FeMn3B2 (Fmm2)

FeMn3B2 was derived from FeNi3B2 (Fmm2) by replacing Ni by Mn.

r2SCAN: meta-GGA DFT (our DFT code), gave the structure
HSE06: hybrid DFT (our DFT code), relaxed for itself
PBEsol: plane-wave DFT (our DFT code), relaxed for itself
PET-OMat-S: machine-learned potential, relaxed for itself

Computing times, on virtual CPUs of a shared AMD EPYC server
Method | k-points | One run
r2SCAN (our DFT code) | 12×12×12 | 91 s on 1 CPU
PBEsol (our DFT code) | 12×12×12 | 67 s on 1 CPU
r2SCAN (our DFT code, second run) | 12×12×12 | 58 s on 1 CPU
r2SCAN-L (VASP) | 12×12×12 | not given
HSE06 (our DFT code) | 10×10×10 | 75 s on 6 CPUs
HISS (our DFT code) | 10×10×10 | 94 s on 6 CPUs
PET-OMat-S | n/a | under 1 s on 1 CPU
PBEsol+DMFT (w2dynamics) | 14×14×14 | not given
One run is the wall time to compute the 6-atom cell from scratch, at fixed geometry with those k-points, plus any analysis of its bands, orbitals and charges, which differs between methods. DMFT's k-points and times are for primitive cells, which can have fewer atoms, and one run covers its bands and all the iterations of its loop.

The properties listed below are for a state with no moment on Fe or Mn. The formation energy's elemental references include antiferromagnetic fcc Mn. HSE06 tends to make a metal's bands too wide and its moments too large, so a GGA is often nearer to measurement. The density of states is a broadened average over interpolated bands, and can be 20% or more from the value at the Fermi level itself.

The crystal is orthorhombic (Fmm2). Its primitive cell in POSCAR format:
FeMn3B2
1.0
0 3.5011 3.6122
2.0135 0 3.6122
2.0135 3.5011 0
B Fe Mn
2 1 3
Direct
0.4174 0.4174 0.0826
0.9174 0.9174 0.5826
0.0107 0.0107 0.9893
0.3213 0.3213 0.6787
0.8256 0.5077 0.4923
0.5077 0.8256 0.1744

At 0 K, r2SCAN finds no imaginary vibration at the zone centre.

Property | r2SCAN | HSE06 | PBEsol | PET-OMat-S
Formation energy (eV/atom) | −0.074 | n/a | −0.451 | −0.385
Volume per atom (Å³) | 8.49 | 8.34 | 8.44 | 8.81
Bulk modulus (GPa) | n/a | n/a | 347 | 213
Density of states at E_F (states/eV per atom) | 0.93 | 0.48 | 1.02 | n/a
Shear modulus (GPa) | n/a | n/a | 163 | 133
Debye temperature from elasticity (K) | n/a | n/a | 739 | 668
Highest phonon at Γ (cm⁻¹) | 633 | n/a | 630 | 595

It has no band gap in r2SCAN, and the states at the Fermi level are mainly Mn d and Fe d. It has none in HSE06 or HISS either. Dynamical mean-field theory (PBEsol+DMFT in w2dynamics; U = 6.6 eV and J = 0.82 eV on Fe d; U = 6 eV and J = 0.76 eV on Mn d) describes the paramagnet at 600 K. Such results depend on U and J. The paramagnet is a Fermi liquid. It has a mass enhancement of 1.5 and no large unscreened d moment.